Relaxed structures: HfZrTiGeO8

In HfZrTiGeO8, every Ti atom was replaced by V, Nb or Sn. Each began in the structure of HfZrTiGeO8, and the atoms and the lattice relaxed within its symmetry.

HfZrSnGeO8 (I-4), relaxed in PBEsol (VASP):
{"group": "I-4", "cell": {"a": 4.973, "c": 10.498}, "sites": [["Ge", "2a", 0, 0, 0], ["Hf", "2b", 0, 0, 0.5], ["O", "8g", 0.189, 0.2032, 0.6601], ["O", "8g", 0.1979, 0.7613, 0.0862], ["Sn", "2d", 0, 0.5, 0.75], ["Zr", "2c", 0, 0.5, 0.25]]}

HfZrSnGeO8 (I-4), held on the lattice of HfZrTiGeO8, relaxed in PBEsol (VASP):
{"group": "I-4", "cell": {"a": 4.899, "c": 10.411}, "sites": [["Ge", "2a", 0, 0, 0], ["Hf", "2b", 0, 0, 0.5], ["O", "8g", 0.1913, 0.2052, 0.6584], ["O", "8g", 0.1999, 0.763, 0.0879], ["Sn", "2d", 0, 0.5, 0.75], ["Zr", "2c", 0, 0.5, 0.25]]}
